Relaxed structures: In5Ga2P5As2

In In5Ga2P5As2, every Ga atom was replaced by B or Al. Each began in the structure of In5Ga2P5As2, and the atoms and the lattice relaxed within its symmetry.

In5Ga2P5As2 (Imm2), relaxed in PBEsol (VASP):
{"group": "Imm2", "cell": {"a": 4.101, "b": 4.109, "c": 40.806}, "sites": [["As", "2a", 0, 0, 0.2512], ["As", "2a", 0, 0, 0.8296], ["Ga", "2b", 0, 0.5, 0.8631], ["Ga", "2b", 0, 0.5, 0.9985], ["In", "2b", 0, 0.5, 0.139], ["In", "2b", 0, 0.5, 0.2902], ["In", "2b", 0, 0.5, 0.4309], ["In", "2b", 0, 0.5, 0.5661], ["In", "2b", 0, 0.5, 0.7121], ["P", "2a", 0, 0, 0.1026], ["P", "2a", 0, 0, 0.3942], ["P", "2a", 0, 0, 0.5295], ["P", "2a", 0, 0, 0.6756], ["P", "2a", 0, 0, 0.9676]]}

In5B2P5As2 (Imm2), relaxed in PBEsol (VASP):
{"group": "Imm2", "cell": {"a": 3.83, "b": 3.878, "c": 40.584}, "sites": [["As", "2a", 0, 0, 0.2565], ["As", "2a", 0, 0, 0.8404], ["B", "2b", 0, 0.5, 0.867], ["B", "2b", 0, 0.5, 0.9946], ["In", "2b", 0, 0.5, 0.1362], ["In", "2b", 0, 0.5, 0.2976], ["In", "2b", 0, 0.5, 0.4308], ["In", "2b", 0, 0.5, 0.5583], ["In", "2b", 0, 0.5, 0.7143], ["P", "2a", 0, 0, 0.0976], ["P", "2a", 0, 0, 0.3914], ["P", "2a", 0, 0, 0.519], ["P", "2a", 0, 0, 0.6757], ["P", "2a", 0, 0, 0.9706]]}

In5Al2P5As2 (Imm2), relaxed in PBEsol (VASP):
{"group": "Imm2", "cell": {"a": 4.111, "b": 4.119, "c": 40.66}, "sites": [["Al", "2b", 0, 0.5, 0.8632], ["Al", "2b", 0, 0.5, 0.9984], ["As", "2a", 0, 0, 0.2513], ["As", "2a", 0, 0, 0.8298], ["In", "2b", 0, 0.5, 0.139], ["In", "2b", 0, 0.5, 0.2903], ["In", "2b", 0, 0.5, 0.4309], ["In", "2b", 0, 0.5, 0.5659], ["In", "2b", 0, 0.5, 0.7121], ["P", "2a", 0, 0, 0.1025], ["P", "2a", 0, 0, 0.394], ["P", "2a", 0, 0, 0.5291], ["P", "2a", 0, 0, 0.6756], ["P", "2a", 0, 0, 0.9678]]}
